Crystal record: Ti5SeS3 (Cm)

This crystal was modelled from Ti5Se4 (I4/m) by replacing 75% of the Se by S in an ordered pattern.

Structure relaxed by r2SCAN in the program VASP. Relaxed separately: PBEsol (VASP) and the machine-learned potential PET-OMAD-S.

Computing times, on virtual CPUs of a shared Intel Xeon server
Method | k-points | One run
r2SCAN (VASP) | 9×9×9 | not given
PBEsol (VASP) | 9×9×9 | not given
TM (VASP) | 9×9×9 | not given
PET-OMAD-S | n/a | under 1 s on 1 CPU
PBEsol+DMFT (w2dynamics) | 10×10×10 | 23 min on 16 CPUs
One run is the wall time to compute the 9-atom cell from scratch, at fixed geometry with those k-points, plus any analysis of its bands, orbitals and charges, which differs between methods. DMFT's k-points and times are for primitive cells, which can have fewer atoms, and one run covers its bands and all the iterations of its loop.

The formation energy's elemental references include the S8 molecule. The density of states is a broadened average over interpolated bands, and can be 20% or more from the value at the Fermi level itself. The k-mesh alone can make changes of about 3% in the density of states, so its trend here is hardly resolved.

The crystal is monoclinic (Cm). Its primitive cell in fractional coordinates:
a, b, c = 3.395, 6.908, 6.895 Å; α, β, γ = 94.96°, 104.25°, 75.77°
Ti 0.9995 0.0003 0.9994
Ti 0.6323 0.0664 0.331
Ti 0.3741 0.9221 0.6704
Ti 0.6896 0.6826 0.0618
Ti 0.3007 0.3241 0.9256
S 0.7444 0.1909 0.6798
S 0.2575 0.8027 0.3177
S 0.0602 0.672 0.7924
Se 0.9416 0.3387 0.222

At 0 K, PET-OMAD-S finds no imaginary vibration in a supercell of 18 atoms.

Method | Formation energy (eV/atom) | Volume per atom (Å³) | Bulk modulus (GPa) | Density of states within 0.4 eV of E_F (states/eV per atom)
r2SCAN | −1.363 | 16.87 | n/a | 0.72
PBEsol | −1.336 | 16.25 | n/a | 0.73
PET-OMAD-S | −1.354 | 16.32 | 95 | n/a

It has no band gap in r2SCAN, and the states at the Fermi level are mainly Ti d. The tight-binding model GFN1-xTB has no result, as it failed a test of convergence. Dynamical mean-field theory (PBEsol+DMFT in w2dynamics; U = 3.7 eV and J = 0.57 eV on Ti d; a static U of 3 eV on S p and 3 eV on Se p) describes the paramagnet at 600 K. Such results depend on U and J, and some true Mott insulators stay metals. The paramagnet is a Fermi liquid. It has a mass enhancement of 1.3 and no large unscreened d moment.